Relaxed structures: MgGeP2

In MgGeP2, one Mg atom in 8 was replaced by Y or Rh. All runs used one cell of 32 atoms, in which the atoms and the lattice relaxed.

Y substituting for Mg in MgGeP2 (I-42d), 1 in 8, relaxed in r2SCAN (VASP):
{"group": "I-4", "cell": {"a": 8.234, "c": 21.119}, "sites": [["Ge", "4e", 0, 0, 0.2498], ["Ge", "4f", 0, 0.5, 0.502], ["Ge", "8g", 0.2455, 0.252, 0.1234], ["Mg", "2a", 0, 0, 0], ["Mg", "2b", 0, 0, 0.5], ["Mg", "2c", 0, 0.5, 0.25], ["Mg", "8g", 0.2453, 0.7472, 0.1234], ["P", "8g", 0.0148, 0.7358, 0.9366], ["P", "8g", 0.0153, 0.7327, 0.4396], ["P", "8g", 0.0153, 0.2247, 0.6828], ["P", "8g", 0.0155, 0.2359, 0.1878], ["Y", "2d", 0, 0.5, 0.75]]}

Y substituting for Mg in MgGeP2 (I-42d), 1 in 8, relaxed in PBEsol (GPAW):
{"group": "I-4", "cell": {"a": 8.259, "c": 20.962}, "sites": [["Ge", "4e", 0, 0, 0.2499], ["Ge", "4f", 0, 0.5, 0.5019], ["Ge", "8g", 0.2457, 0.2515, 0.1235], ["Mg", "2a", 0, 0, 0], ["Mg", "2b", 0, 0, 0.5], ["Mg", "2c", 0, 0.5, 0.25], ["Mg", "8g", 0.2454, 0.7473, 0.1236], ["P", "8g", 0.0141, 0.7361, 0.9366], ["P", "8g", 0.0149, 0.7334, 0.4395], ["P", "8g", 0.015, 0.2262, 0.683], ["P", "8g", 0.0151, 0.2362, 0.1879], ["Y", "2d", 0, 0.5, 0.75]]}

Y substituting for Mg in MgGeP2 (I-42d), 1 in 8, relaxed in HSE06 (VASP):
{"group": "I-4", "cell": {"a": 8.223, "c": 21.132}, "sites": [["Ge", "4e", 0, 0, 0.25], ["Ge", "4f", 0, 0.5, 0.502], ["Ge", "8g", 0.2455, 0.2517, 0.1236], ["Mg", "2a", 0, 0, 0], ["Mg", "2b", 0, 0, 0.5], ["Mg", "2c", 0, 0.5, 0.25], ["Mg", "8g", 0.2448, 0.7474, 0.1232], ["P", "8g", 0.015, 0.2251, 0.6826], ["P", "8g", 0.0154, 0.7358, 0.9368], ["P", "8g", 0.0156, 0.2356, 0.1879], ["P", "8g", 0.0159, 0.7324, 0.4395], ["Y", "2d", 0, 0.5, 0.75]]}

Rh substituting for Mg in MgGeP2 (I-42d), 1 in 8, relaxed in r2SCAN (VASP):
{"group": "I-4", "cell": {"a": 8.119, "c": 20.931}, "sites": [["Ge", "4e", 0, 0, 0.2486], ["Ge", "4f", 0, 0.5, 0.0036], ["Ge", "8g", 0.2433, 0.2544, 0.6272], ["Mg", "2a", 0, 0, 0], ["Mg", "2b", 0, 0, 0.5], ["Mg", "2c", 0, 0.5, 0.25], ["Mg", "8g", 0.2437, 0.2526, 0.8725], ["P", "8g", 0.0119, 0.2524, 0.6963], ["P", "8g", 0.0139, 0.7402, 0.4339], ["P", "8g", 0.0153, 0.7329, 0.939], ["P", "8g", 0.017, 0.235, 0.1869], ["Rh", "2d", 0, 0.5, 0.75]]}

Rh substituting for Mg in MgGeP2 (I-42d), 1 in 8, relaxed in PBEsol (GPAW):
{"group": "I-4", "cell": {"a": 8.134, "c": 20.87}, "sites": [["Ge", "4e", 0, 0, 0.249], ["Ge", "4f", 0, 0.5, 0.0041], ["Ge", "8g", 0.2422, 0.2547, 0.6272], ["Mg", "2a", 0, 0, 0], ["Mg", "2b", 0, 0, 0.5], ["Mg", "2c", 0, 0.5, 0.25], ["Mg", "8g", 0.2427, 0.2524, 0.8724], ["P", "8g", 0.0111, 0.2543, 0.6966], ["P", "8g", 0.013, 0.7409, 0.4336], ["P", "8g", 0.0151, 0.7332, 0.9394], ["P", "8g", 0.0171, 0.2354, 0.1869], ["Rh", "2d", 0, 0.5, 0.75]]}

Rh substituting for Mg in MgGeP2 (I-42d), 1 in 8, relaxed in HSE06 (VASP):
{"group": "I-4", "cell": {"a": 8.113, "c": 20.904}, "sites": [["Ge", "4e", 0, 0, 0.2481], ["Ge", "4f", 0, 0.5, 0.0039], ["Ge", "8g", 0.2429, 0.2546, 0.6273], ["Mg", "2a", 0, 0, 0], ["Mg", "2b", 0, 0, 0.5], ["Mg", "2c", 0, 0.5, 0.25], ["Mg", "8g", 0.2435, 0.2536, 0.8723], ["P", "8g", 0.0128, 0.2517, 0.6969], ["P", "8g", 0.0141, 0.7402, 0.4338], ["P", "8g", 0.0156, 0.7324, 0.9391], ["P", "8g", 0.0171, 0.235, 0.1866], ["Rh", "2d", 0, 0.5, 0.75]]}
